Computed properties of Au4Mg2SiGeS6Se2 (Cm)

This crystal was built from Ag2HgSiS3Se (Cm) by replacing Ag by Au, then replacing Hg by Mg, then replacing 50% of the Si by Ge in an ordered pattern.

Method
HSE06: hybrid DFT (VASP), gave the structure
r2SCAN: meta-GGA DFT (VASP), relaxed for itself

Computing times, on virtual CPUs of a shared Intel Xeon server
Method | k-points | One run
HSE06 (VASP) | 3×3×2 | 6 min on 16 CPUs
r2SCAN (VASP) | 4×4×3 | 5.4 min on 2 CPUs
mBJ (VASP) | 4×4×3 | 6.4 min on 2 CPUs
PBE0-1/3 (VASP) | 2×2×2 | 2.3 min on 12 CPUs
One run is the wall time to compute the 16-atom cell from scratch, at fixed geometry with those k-points, plus any analysis of its bands, orbitals and charges, which differs between methods. Semilocal runs correct the energies, forces and stresses of HSE06 (VASP) for a coarse k-mesh, and a single run's time leaves them out.

The formation energy's elemental references include the S8 molecule. The HSE06 k-mesh is coarse, which can put its gap about 0.05 eV off.

Structure
The crystal is monoclinic (Cm). Its primitive cell in POSCAR format:
Au4Mg2SiGeS6Se2
1.0
0.0278 -3.9429 -5.7916
0.0278 3.9429 -5.7916
7.992 0 -0.0524
Ge Si S Se Au Mg
1 1 6 2 4 2
Direct
0.7462 0.7462 0.778
0.2456 0.2456 0.2765
0.8478 0.8478 0.0187
0.3448 0.3448 0.5057
0.3629 0.919 0.2508
0.8638 0.4061 0.7481
0.919 0.3629 0.2508
0.4061 0.8638 0.7481
0.8751 0.8751 0.5492
0.3687 0.3687 0.0543
0.292 0.694 0.4375
0.7923 0.1943 0.9445
0.694 0.292 0.4375
0.1943 0.7923 0.9445
0.7374 0.7374 0.2992
0.2377 0.2377 0.7958

Properties
Property | Method and value
Band gap (eV) | HSE06 gives 1.55, r2SCAN gives 0.98
Formation energy (eV/atom) | HSE06 gives −0.497, r2SCAN gives −0.522
Volume per atom (Å³) | HSE06 gives 22.81, r2SCAN gives 22.71

In HSE06 the gap is direct in this ordered cell; the valence edge is mainly Au d and S p. PBE0-1/3 typically makes a semiconductor's gap 1.1 eV too wide. The hybrid PBE0-1/3 in the program VASP disagrees on the band gap, giving 2.79 eV. Local-orbital LDA in the program GPAW disagrees on the band gap, giving 0.50 eV.

Stability
At 0 K, the machine-learned potential PET-MAD-S 1.6 finds no imaginary vibration in a supercell of 64 atoms.